Crystal record: Mn2CoPt2Ni3 (Amm2)

The starting structure is that of MnNi3 (Pm-3m), with 1/6 of the Ni replaced by Co and 1/3 of the Ni replaced by Pt in one ordered arrangement.

r2SCAN: meta-GGA DFT (VASP), gave the structure
PBEsol: plane-wave DFT (VASP), relaxed for itself
PET-OMat-S: machine-learned potential, relaxed for itself

Computing times, on virtual CPUs of a shared Intel Xeon server
Method | k-points | One run
r2SCAN (VASP) | 10×7×7 | not given
PBEsol (VASP) | 10×7×7 | not given
mBEEF (VASP) | 10×7×7 | not given
PET-OMat-S | n/a | under 1 s on 1 CPU
PBEsol+DMFT (w2dynamics) | 10×6×6 | 15 min on 16 CPUs
One run is the wall time to compute the 8-atom cell from scratch, at fixed geometry with those k-points, plus any analysis of its bands, orbitals and charges, which differs between methods. DMFT's k-points and times are for primitive cells, which can have fewer atoms, and one run covers its bands and all the iterations of its loop.

r2SCAN tends to overstate a metal's moments. The formation energy's elemental references include antiferromagnetic fcc Mn. The density of states is a broadened average over interpolated bands, and can be 20% or more from the value at the Fermi level itself. Bulk Mn2CoPt2Ni3 was computed with parallel spins. At its relaxed geometry under PBEsol, one antiparallel start ends about 20 meV per magnetic atom higher, and no other order was tried. That test may not hold for r2SCAN, which finds much larger moments.

The crystal is orthorhombic (Amm2). Its primitive cell in extended XYZ format, in Å:
8
Lattice="3.7296 0 0 0 3.7263 3.6775 0 -3.7263 3.6775" pbc="T T T"
Mn 0 1.856 1.853
Mn 0 -1.856 1.853
Co 1.865 0 5.606
Ni 0 0 7.286
Ni 1.865 -1.885 3.65
Ni 1.865 1.885 3.65
Pt 1.865 0 1.756
Pt 0 0 3.766

Property | r2SCAN | PBEsol | PET-OMat-S
Formation energy (eV/atom) | −0.304 | −0.142 | −0.186
Spin moment per atom (μB) | 1.54 | 1.19 | n/a
Volume per atom (Å³) | 12.78 | 12.05 | 12.61
Bulk modulus (GPa) | n/a | n/a | 155
Density of states at E_F (states/eV per atom) | 0.49 | 1.03 | n/a

It has no band gap in r2SCAN. Dynamical mean-field theory (PBEsol+DMFT in w2dynamics; U = 7.3 eV and J = 0.88 eV on Co d; U = 6 eV and J = 0.76 eV on Mn d; U = 8.5 eV and J = 0.93 eV on Ni d) describes the paramagnet at 600 K. Such results depend on U and J. The paramagnet is a metal whose carriers scatter off the localised d electrons of Mn, so no mass enhancement is given. It has unscreened d moments of up to 3.7 μB.

At 0 K, PET-OMat-S finds no imaginary vibration in a supercell of 64 atoms.